Relaxed structures: Tb2Ni2Sn

Films of Tb2Ni2Sn with (100) faces were cut to different thicknesses. Each has the bulk's composition, and bare surfaces. The in-plane lattice was held at the bulk's, and all atoms relaxed.

Tb2Ni2Sn (P4/mbm), spin-polarized, relaxed in PBEsol:
{"group": "P4/mbm", "cell": {"a": 7.214, "c": 3.614}, "sites": [["Ni", "4h", 0.1219, 0.3781, 0.5], ["Sn", "2b", 0, 0, 0.5], ["Tb", "4g", 0.1751, 0.6751, 0]]}

Tb2Ni2Sn (P4/mbm), spin-polarized, relaxed in r2SCAN:
{"group": "P4/mbm", "cell": {"a": 7.297, "c": 3.661}, "sites": [["Ni", "4h", 0.1213, 0.3787, 0.5], ["Sn", "2b", 0, 0, 0.5], ["Tb", "4g", 0.1752, 0.6752, 0]]}

The (100) surface of Tb2Ni2Sn (P4/mbm), 3.6 Å film, spin-polarized, relaxed in PBEsol:
5
Lattice="7.2139 0 0 0 3.6136 0 0 0 15.5266" pbc="T T F"
Tb 4.682 0 6.439
Ni 2.502 1.807 7.27
Sn 0 1.807 7.763
Ni 4.712 1.807 8.257
Tb 2.532 0 9.087

The (100) surface of Tb2Ni2Sn (P4/mbm), 3.6 Å film, spin-polarized, relaxed in r2SCAN:
5
Lattice="7.2974 0 0 0 3.6611 0 0 0 15.5266" pbc="T T F"
Tb 4.767 0 6.472
Ni 2.537 1.831 7.245
Sn 0 1.831 7.763
Ni 4.76 1.831 8.282
Tb 2.53 0 9.055

The (100) surface of Tb2Ni2Sn (P4/mbm), 7.2 Å film, spin-polarized, relaxed in PBEsol:
10
Lattice="7.2139 0 0 0 3.6136 0 0 0 19.1337" pbc="T T F"
Tb 4.815 0 6.596
Ni 2.657 1.807 7.066
Sn 0.044 1.807 7.749
Ni 4.554 1.807 8.579
Tb 2.358 0 9.017
Tb 5.965 0 10.117
Ni 0.947 1.807 10.555
Sn 3.651 1.807 11.385
Ni 6.264 1.807 12.068
Tb 1.208 0 12.538
